Relaxed structures: Hf2FeCu

Films of Hf2FeCu with (110) faces were cut to different thicknesses. Each has the bulk's composition, and bare surfaces. The in-plane lattice was held at the bulk's, and all atoms relaxed.

Hf2FeCu (P4/mmm), spin-polarized, relaxed in PBEsol:
{"group": "P4/mmm", "cell": {"a": 3.109, "c": 6.472}, "sites": [["Cu", "1d", 0.5, 0.5, 0.5], ["Fe", "1c", 0.5, 0.5, 0], ["Hf", "2g", 0, 0, 0.24]]}

Hf2FeCu (P4/mmm), spin-polarized, relaxed in r2SCAN:
{"group": "P4/mmm", "cell": {"a": 3.207, "c": 6.347}, "sites": [["Cu", "1d", 0.5, 0.5, 0.5], ["Fe", "1c", 0.5, 0.5, 0], ["Hf", "2g", 0, 0, 0.2406]]}

The (110) surface of Hf2FeCu (P4/mmm), 4.4 Å film, spin-polarized, relaxed in PBEsol:
8
Lattice="6.4696 0 0 0 4.3973 0 0 0 15.1994" pbc="T T F"
Hf 1.464 2.199 6.486
Hf 5.005 2.199 6.486
Fe 0 0 6.739
Cu 3.235 0 6.789
Cu 3.235 2.199 8.41
Fe 0 2.199 8.461
Hf 1.464 0 8.713
Hf 5.005 0 8.713

The (110) surface of Hf2FeCu (P4/mmm), 4.4 Å film, spin-polarized, relaxed in r2SCAN:
8
Lattice="6.3475 0 0 0 4.5348 0 0 0 15.1994" pbc="T T F"
Hf 1.486 2.267 6.459
Hf 4.862 2.267 6.459
Fe 0 0 6.708
Cu 3.174 0 6.71
Fe 0 2.267 8.491
Cu 3.174 2.267 8.49
Hf 1.486 0 8.74
Hf 4.862 0 8.74

The (110) surface of Hf2FeCu (P4/mmm), 6.6 Å film, spin-polarized, relaxed in PBEsol:
12
Lattice="6.4696 0 0 0 4.3973 0 0 0 17.3987" pbc="T T F"
Hf 1.47 2.199 6.472
Hf 5 2.199 6.472
Fe 0 0 6.715
Cu 3.235 0 6.669
Hf 1.529 0 8.699
Hf 4.941 0 8.699
Fe 0 2.199 8.699
Cu 3.235 2.199 8.699
Fe 0 0 10.684
Cu 3.235 0 10.729
Hf 1.47 2.199 10.927
Hf 5 2.199 10.927

The (110) surface of Hf2FeCu (P4/mmm), 6.6 Å film, spin-polarized, relaxed in r2SCAN (doubtful):
12
Lattice="6.3475 0 0 0 4.5348 0 0 0 17.3987" pbc="T T F"
Hf 1.499 2.267 6.436
Hf 4.848 2.267 6.436
Fe 0 0 6.622
Cu 3.174 0 6.587
Hf 1.525 0 8.699
Hf 4.822 0 8.699
Fe 0 2.267 8.699
Cu 3.174 2.267 8.699
Fe 0 0 10.777
Cu 3.174 0 10.812
Hf 1.499 2.267 10.963
Hf 4.848 2.267 10.963

The (110) surface of Hf2FeCu (P4/mmm), 8.8 Å film, spin-polarized, relaxed in PBEsol:
16
Lattice="6.4696 0 0 0 4.3973 0 0 0 19.5981" pbc="T T F"
Hf 1.467 2.199 6.446
Hf 5.003 2.199 6.446
Cu 3.235 0 6.678
Fe 0 0 6.752
Cu 3.235 2.199 8.474
Hf 1.544 0 8.7
Hf 4.926 0 8.7
Fe 0 2.199 8.655
Fe 0 0 10.943
Hf 1.544 2.199 10.898
Hf 4.926 2.199 10.898
Cu 3.235 0 11.124
Fe 0 2.199 12.846
Cu 3.235 2.199 12.92
Hf 1.467 0 13.152
Hf 5.003 0 13.152

The (110) surface of Hf2FeCu (P4/mmm), 8.8 Å film, spin-polarized, relaxed in r2SCAN (doubtful):
16
Lattice="6.3475 0 0 0 4.5348 0 0 0 19.5981" pbc="T T F"
Hf 1.484 2.267 6.394
Hf 4.863 2.267 6.394
Fe 0 0 6.616
Cu 3.174 0 6.581
Cu 3.174 2.267 8.518
Fe 0 2.267 8.622
Hf 1.529 0 8.676
Hf 4.818 0 8.676
Hf 1.529 2.267 10.922
Hf 4.818 2.267 10.922
Fe 0 0 10.976
Cu 3.174 0 11.08
Fe 0 2.267 12.982
Cu 3.174 2.267 13.017
Hf 1.484 0 13.204
Hf 4.863 0 13.204
